Relaxed structures: MnFe2Pt2Ni

Films of MnFe2Pt2Ni with (110) faces were cut to different thicknesses. Each has the bulk's composition, and bare surfaces. Indices refer to the conventional cell of the ordered crystal (P4/mmm). The in-plane lattice was held at the bulk's, and all atoms relaxed.

The (110) surface of MnFe2Pt2Ni (P4/mmm), 7.6 Å film, spin-polarized, not the ground state, relaxed in PBEsol (Quantum ESPRESSO):
24
Lattice="10.7083 0 0 0 3.797 0 0 0 18.6944" pbc="T T F"
Mn 5.354 1.898 6.148
Pt 3.405 0 6.444
Pt 7.303 0 6.444
Fe 1.569 1.898 6.71
Fe 9.139 1.898 6.71
Ni 0 0 6.845
Mn 5.354 0 8.239
Pt 3.594 1.898 8.356
Pt 7.114 1.898 8.356
Fe 1.722 0 8.47
Fe 8.986 0 8.47
Ni 0 1.898 8.517
Ni 0 0 10.178
Fe 1.722 1.898 10.224
Fe 8.986 1.898 10.224
Pt 3.594 0 10.339
Pt 7.114 0 10.339
Mn 5.354 1.898 10.455
Ni 0 1.898 11.85
Fe 1.569 0 11.984
Fe 9.139 0 11.984
Pt 3.405 1.898 12.25
Pt 7.303 1.898 12.25
Mn 5.354 0 12.547
